Relaxed structures: Sr2SnZrO6

Hydrostatic pressure was applied to Sr2SnZrO6. The atoms and the lattice relaxed at each pressure.

Sr2SnZrO6 (P4/mmm), at 3 GPa, relaxed in PBEsol (GPAW):
{"group": "P4/mmm", "cell": {"a": 5.735, "c": 4.083}, "sites": [["O", "1b", 0, 0, 0.5], ["O", "1d", 0.5, 0.5, 0.5], ["O", "4j", 0.2486, 0.2486, 0], ["Sn", "1a", 0, 0, 0], ["Sr", "2e", 0, 0.5, 0.5], ["Zr", "1c", 0.5, 0.5, 0]]}

Sr2SnZrO6 (P4/mmm), at 9 GPa, relaxed in PBEsol (GPAW):
{"group": "P4/mmm", "cell": {"a": 5.675, "c": 4.039}, "sites": [["O", "1b", 0, 0, 0.5], ["O", "1d", 0.5, 0.5, 0.5], ["O", "4j", 0.2485, 0.2485, 0], ["Sn", "1a", 0, 0, 0], ["Sr", "2e", 0, 0.5, 0.5], ["Zr", "1c", 0.5, 0.5, 0]]}

Sr2SnZrO6 (P4/mmm), at 12 GPa, relaxed in PBEsol (GPAW):
{"group": "P4/mmm", "cell": {"a": 5.648, "c": 4.019}, "sites": [["O", "1b", 0, 0, 0.5], ["O", "1d", 0.5, 0.5, 0.5], ["O", "4j", 0.2484, 0.2484, 0], ["Sn", "1a", 0, 0, 0], ["Sr", "2e", 0, 0.5, 0.5], ["Zr", "1c", 0.5, 0.5, 0]]}
